Relaxed structures: BaMgO2

In BaMgO2, every Ba atom was replaced by Ca or Sr. Each began in the structure of BaMgO2, and the atoms and the lattice relaxed within its symmetry.

BaMgO2 (P4/nmm), relaxed in PBEsol (Quantum ESPRESSO):
{"group": "P4/nmm", "origin": 2, "cell": {"a": 3.925, "c": 7.75}, "sites": [["Ba", "2c", 0.25, 0.25, 0.6772], ["Mg", "2c", 0.25, 0.25, 0.0801], ["O", "2a", 0.25, 0.75, 0], ["O", "2c", 0.25, 0.25, 0.3419]]}

BaMgO2 (P4/nmm), relaxed in optB88-vdW (VASP):
{"group": "P4/nmm", "origin": 2, "cell": {"a": 3.943, "c": 7.806}, "sites": [["Ba", "2c", 0.25, 0.25, 0.6768], ["Mg", "2c", 0.25, 0.25, 0.0795], ["O", "2a", 0.25, 0.75, 0], ["O", "2c", 0.25, 0.25, 0.3403]]}

BaMgO2 (P4/nmm), relaxed in SCAN (VASP):
{"group": "P4/nmm", "origin": 2, "cell": {"a": 3.922, "c": 7.778}, "sites": [["Ba", "2c", 0.25, 0.25, 0.6773], ["Mg", "2c", 0.25, 0.25, 0.0782], ["O", "2a", 0.25, 0.75, 0], ["O", "2c", 0.25, 0.25, 0.3381]]}

BaMgO2 (P4/nmm), relaxed in B3PW91 (VASP):
{"group": "P4/nmm", "origin": 2, "cell": {"a": 3.935, "c": 7.812}, "sites": [["Ba", "2c", 0.25, 0.25, 0.6767], ["Mg", "2c", 0.25, 0.25, 0.0793], ["O", "2a", 0.25, 0.75, 0], ["O", "2c", 0.25, 0.25, 0.3396]]}

CaMgO2 (P4/nmm), unstable to distortion according to a learned potential, relaxed in optB88-vdW (VASP):
{"group": "P4/nmm", "origin": 2, "cell": {"a": 3.75, "c": 7.273}, "sites": [["Ca", "2c", 0.25, 0.25, 0.6626], ["Mg", "2c", 0.25, 0.25, 0.0864], ["O", "2a", 0.25, 0.75, 0], ["O", "2c", 0.25, 0.25, 0.3591]]}

CaMgO2 (P4/nmm), unstable to distortion according to a learned potential, relaxed in SCAN (VASP):
{"group": "P4/nmm", "origin": 2, "cell": {"a": 3.724, "c": 7.239}, "sites": [["Ca", "2c", 0.25, 0.25, 0.663], ["Mg", "2c", 0.25, 0.25, 0.0858], ["O", "2a", 0.25, 0.75, 0], ["O", "2c", 0.25, 0.25, 0.3579]]}

CaMgO2 (P4/nmm), unstable to distortion according to a learned potential, relaxed in B3PW91 (VASP):
{"group": "P4/nmm", "origin": 2, "cell": {"a": 3.747, "c": 7.281}, "sites": [["Ca", "2c", 0.25, 0.25, 0.6617], ["Mg", "2c", 0.25, 0.25, 0.0858], ["O", "2a", 0.25, 0.75, 0], ["O", "2c", 0.25, 0.25, 0.3585]]}

SrMgO2 (P4/nmm), unstable to distortion according to a learned potential, relaxed in HSE06 (VASP):
{"group": "P4/nmm", "origin": 2, "cell": {"a": 3.817, "c": 7.514}, "sites": [["Mg", "2c", 0.25, 0.25, 0.0829], ["O", "2a", 0.25, 0.75, 0], ["O", "2c", 0.25, 0.25, 0.3491], ["Sr", "2c", 0.25, 0.25, 0.6709]]}

SrMgO2 (P4/nmm), unstable to distortion according to a learned potential, relaxed in optB88-vdW (VASP):
{"group": "P4/nmm", "origin": 2, "cell": {"a": 3.829, "c": 7.536}, "sites": [["Mg", "2c", 0.25, 0.25, 0.0832], ["O", "2a", 0.25, 0.75, 0], ["O", "2c", 0.25, 0.25, 0.3493], ["Sr", "2c", 0.25, 0.25, 0.6711]]}

SrMgO2 (P4/nmm), unstable to distortion according to a learned potential, relaxed in SCAN (VASP):
{"group": "P4/nmm", "origin": 2, "cell": {"a": 3.806, "c": 7.49}, "sites": [["Mg", "2c", 0.25, 0.25, 0.0827], ["O", "2a", 0.25, 0.75, 0], ["O", "2c", 0.25, 0.25, 0.3485], ["Sr", "2c", 0.25, 0.25, 0.672]]}

SrMgO2 (P4/nmm), unstable to distortion according to a learned potential, relaxed in B3PW91 (VASP):
{"group": "P4/nmm", "origin": 2, "cell": {"a": 3.824, "c": 7.536}, "sites": [["Mg", "2c", 0.25, 0.25, 0.0828], ["O", "2a", 0.25, 0.75, 0], ["O", "2c", 0.25, 0.25, 0.349], ["Sr", "2c", 0.25, 0.25, 0.6704]]}

SrMgO2 (P4/nmm), held on the lattice of BaMgO2, relaxed in optB88-vdW (VASP):
{"group": "P4/nmm", "origin": 2, "cell": {"a": 3.943, "c": 7.806}, "sites": [["Mg", "2c", 0.25, 0.25, 0.0813], ["O", "2a", 0.25, 0.75, 0], ["O", "2c", 0.25, 0.25, 0.3473], ["Sr", "2c", 0.25, 0.25, 0.6667]]}

SrMgO2 (P4/nmm), held on the lattice of BaMgO2, relaxed in SCAN (VASP):
{"group": "P4/nmm", "origin": 2, "cell": {"a": 3.922, "c": 7.778}, "sites": [["Mg", "2c", 0.25, 0.25, 0.0809], ["O", "2a", 0.25, 0.75, 0], ["O", "2c", 0.25, 0.25, 0.3463], ["Sr", "2c", 0.25, 0.25, 0.6674]]}

SrMgO2 (P4/nmm), held on the lattice of BaMgO2, relaxed in B3PW91 (VASP):
{"group": "P4/nmm", "origin": 2, "cell": {"a": 3.936, "c": 7.813}, "sites": [["Mg", "2c", 0.25, 0.25, 0.0808], ["O", "2a", 0.25, 0.75, 0], ["O", "2c", 0.25, 0.25, 0.3471], ["Sr", "2c", 0.25, 0.25, 0.6659]]}
